MgNb2 (P63/mmc)

The starting structure is that of Zr2Al (P6_3/mmc), with Zr replaced by Nb and Al replaced by Mg.

Structure relaxed by PBEsol in the program GPAW. Also run on that structure: r2SCAN+rVV10 (VASP). Relaxed separately: the machine-learned potential MACE-MPA-0 and PW91 (VASP).

Computing times, on virtual CPUs of a shared server
Method | k-points | One run
PBEsol (GPAW) | 10×10×7 | 2.2 min on 2 CPUs
PW91 (VASP) | 10×10×7 | not given
r2SCAN+rVV10 (VASP) | 10×10×7 | not given
MACE-MPA-0 | n/a | under 1 s on 1 CPU
One run is the wall time to compute the 6-atom cell from scratch, at fixed geometry with those k-points, plus any analysis of its bands, orbitals and charges, which differs between methods.

A machine-learned potential finds that this structure, once disturbed, distorts and gains at least 88 meV per atom. The density of states is a broadened average over interpolated bands, and can be 20% or more from the value at the Fermi level itself.

Method | Formation energy (eV/atom) | Volume per atom (Å³) | Density of states at E_F (states/eV per atom)
PBEsol | 0.370 | 17.81 | 0.73
MACE-MPA-0 | 0.340 | 18.35 | n/a
r2SCAN+rVV10 | n/a | n/a | 0.64
PW91 | 0.323 | 18.41 | 0.75

It has no band gap in PBEsol, and the states at the Fermi level are mainly Nb d.

At 0 K, MACE-MPA-0 finds it unstable against strain. In PBEsol it is unstable against its elements.

The crystal is hexagonal (P63/mmc). Its primitive cell in POSCAR format:
MgNb2
1.0
4.7156 0 0
-2.3578 4.0838 0
0 0 5.5501
Mg Nb
2 4
Direct
0.3333 0.6667 0.25
0.6667 0.3333 0.75
0 0 0
0 0 0.5
0.3333 0.6667 0.75
0.6667 0.3333 0.25